InAg2Sb (Pmm2)

This crystal was built from Ag3Sb (Pmm2) by replacing 33.3% of the Ag by In in an ordered pattern.

How was it computed?
The geometry is from LDA (Quantum ESPRESSO, 80 Ry cutoff) under symmetry constraints. Values from the machine-learned potential PET-OMAD-S and r2SCAN (VASP) follow a separate relaxation.

Computing times, on virtual CPUs of a shared server
Method | k-points | One run
LDA (Quantum ESPRESSO) | 11×8×7 | 2.3 min on 8 CPUs
r2SCAN (VASP) | 11×8×7 | not given
PET-OMAD-S | n/a | under 1 s on 1 CPU
One run is the wall time to compute the 4-atom cell from scratch, at fixed geometry with those k-points, plus any analysis of its bands, orbitals and charges, which differs between methods.

A machine-learned potential finds that this structure, once disturbed, distorts and gains at least 36 meV per atom. The density of states is a broadened average over interpolated bands, and can be 20% or more from the value at the Fermi level itself.

What does the calculation predict?
Formation energy (eV/atom): LDA gives 0.108, PET-OMAD-S gives 0.077, r2SCAN gives 0.122
Volume per atom (Å³): LDA gives 20.43, PET-OMAD-S gives 21.10, r2SCAN gives 22.13
Density of states within 0.4 eV of E_F (states/eV per atom): LDA gives 0.36, r2SCAN gives 0.35

It has no band gap in LDA.

What is known of its stability?
At 0 K, LDA in the program VASP finds a vibration that is very soft or unstable. In LDA it is unstable against its elements.

Where are the atoms?
The crystal is orthorhombic (Pmm2). Its primitive cell in extended XYZ format, in Å:
4
Lattice="3.3738 0 0 0 -5.0683 0 0 0 -4.7801" pbc="T T T"
In 1.687 -2.534 -0.924
Ag 0 -2.534 -3.273
Ag 1.687 0 -2.296
Sb 0 0 -4.596